Hf5Zr2N7 (Immm)

The starting structure is that of HfN (Fm-3m), with 2/7 of the Hf replaced by Zr in one ordered arrangement.

Method
PBE: plane-wave DFT (VASP), gave the structure
MACE-MPA-0: machine-learned potential, relaxed for itself

Computing times, on virtual CPUs of a shared server
Method | k-points | One run
PBE (VASP) | 10×10×10 | 4.1 min on 12 CPUs
r2SCAN (VASP) | 10×10×10 | 6.8 min on 16 CPUs
MACE-MPA-0 | n/a | 1 s on 1 CPU
One run is the wall time to compute the 14-atom cell from scratch, at fixed geometry with those k-points, plus any analysis of its bands, orbitals and charges, which differs between methods.

The density of states is a broadened average over interpolated bands, and can be 20% or more from the value at the Fermi level itself. The k-mesh alone can make changes of about 3% in the density of states, so its trend here is hardly resolved.

Structure
{"space_group": "Immm (No. 71)", "abc_angstrom": [3.215, 4.551, 22.576], "angles": [90, 90, 90], "sites": [["N", "4j", 0, 0.5, 0.2117], ["N", "4j", 0.5, 0, 0.1405], ["N", "4j", 0, 0.5, 0.0715], ["N", "2b", 0.5, 0, 0], ["Zr", "4i", 0, 0, 0.2147], ["Hf", "4i", 0, 0, 0.3572], ["Hf", "4i", 0, 0, 0.0708], ["Hf", "2c", 0, 0, 0.5]]}

Properties
Property | PBE | MACE-MPA-0
Formation energy (eV/atom) | −1.759 | −1.799
Bulk modulus (GPa) | n/a | 270
Density of states within 0.4 eV of E_F (states/eV per atom) | 0.31 | n/a

Stability
At 0 K, MACE-MPA-0 finds no imaginary vibration in a supercell of 56 atoms.